Relaxed structures: Sc2In3AlN6

A uniaxial stress strained Sc2In3AlN6 along [010]. Positive strain is tensile. Indices refer to the conventional cell of the ordered crystal (Amm2). The atoms and the rest of the lattice relaxed, so that the only stress is the imposed one.

Sc2In3AlN6 (Amm2), -3% uniaxial strain along [010], relaxed in PBEsol (VASP):
{"group": "Amm2", "cell": {"a": 4.567, "b": 4.416, "c": 13.578}, "sites": [["Al", "2a", 0, 0, 0.6677], ["In", "2a", 0, 0, 0.3329], ["In", "2b", 0.5, 0, 0.1654], ["In", "2b", 0.5, 0, 0.5018], ["N", "2a", 0, 0, 0.1644], ["N", "2a", 0, 0, 0.5171], ["N", "2a", 0, 0, 0.8216], ["N", "2b", 0.5, 0, 0.334], ["N", "2b", 0.5, 0, 0.6684], ["N", "2b", 0.5, 0, 0.9927], ["Sc", "2a", 0, 0, 0.0045], ["Sc", "2b", 0.5, 0, 0.8297]]}

Sc2In3AlN6 (Amm2), -1.5% uniaxial strain along [010], relaxed in PBEsol (VASP):
{"group": "Amm2", "cell": {"a": 4.547, "b": 4.484, "c": 13.499}, "sites": [["Al", "2a", 0, 0, 0.6679], ["In", "2a", 0, 0, 0.333], ["In", "2b", 0.5, 0, 0.1651], ["In", "2b", 0.5, 0, 0.5018], ["N", "2a", 0, 0, 0.1645], ["N", "2a", 0, 0, 0.5167], ["N", "2a", 0, 0, 0.8222], ["N", "2b", 0.5, 0, 0.3339], ["N", "2b", 0.5, 0, 0.6683], ["N", "2b", 0.5, 0, 0.9928], ["Sc", "2a", 0, 0, 0.0039], ["Sc", "2b", 0.5, 0, 0.8297]]}

Sc2In3AlN6 (Amm2), +1.5% uniaxial strain along [010], relaxed in PBEsol (VASP):
{"group": "Amm2", "cell": {"a": 4.512, "b": 4.621, "c": 13.366}, "sites": [["Al", "2a", 0, 0, 0.3316], ["In", "2a", 0, 0, 0.6667], ["In", "2b", 0.5, 0, 0.498], ["In", "2b", 0.5, 0, 0.8354], ["N", "2a", 0, 0, 0.177], ["N", "2a", 0, 0, 0.4838], ["N", "2a", 0, 0, 0.8353], ["N", "2b", 0.5, 0, 0.0071], ["N", "2b", 0.5, 0, 0.3317], ["N", "2b", 0.5, 0, 0.6661], ["Sc", "2a", 0, 0, 0.997], ["Sc", "2b", 0.5, 0, 0.1703]]}

Sc2In3AlN6 (Amm2), +3% uniaxial strain along [010], relaxed in PBEsol (VASP):
{"group": "Amm2", "cell": {"a": 4.497, "b": 4.689, "c": 13.31}, "sites": [["Al", "2a", 0, 0, 0.3314], ["In", "2a", 0, 0, 0.6665], ["In", "2b", 0.5, 0, 0.4979], ["In", "2b", 0.5, 0, 0.8356], ["N", "2a", 0, 0, 0.1767], ["N", "2a", 0, 0, 0.4839], ["N", "2a", 0, 0, 0.8352], ["N", "2b", 0.5, 0, 0.0072], ["N", "2b", 0.5, 0, 0.3317], ["N", "2b", 0.5, 0, 0.6661], ["Sc", "2a", 0, 0, 0.9974], ["Sc", "2b", 0.5, 0, 0.1704]]}

Sc2In3AlN6 (Amm2), +3% uniaxial strain along [010], other dimensions held, relaxed in PBEsol (VASP):
{"group": "Amm2", "cell": {"a": 4.528, "b": 4.689, "c": 13.429}, "sites": [["Al", "2a", 0, 0, 0.3316], ["In", "2a", 0, 0, 0.667], ["In", "2b", 0.5, 0, 0.4978], ["In", "2b", 0.5, 0, 0.8355], ["N", "2a", 0, 0, 0.1773], ["N", "2a", 0, 0, 0.4835], ["N", "2a", 0, 0, 0.8354], ["N", "2b", 0.5, 0, 0.0071], ["N", "2b", 0.5, 0, 0.3317], ["N", "2b", 0.5, 0, 0.6661], ["Sc", "2a", 0, 0, 0.9966], ["Sc", "2b", 0.5, 0, 0.1704]]}
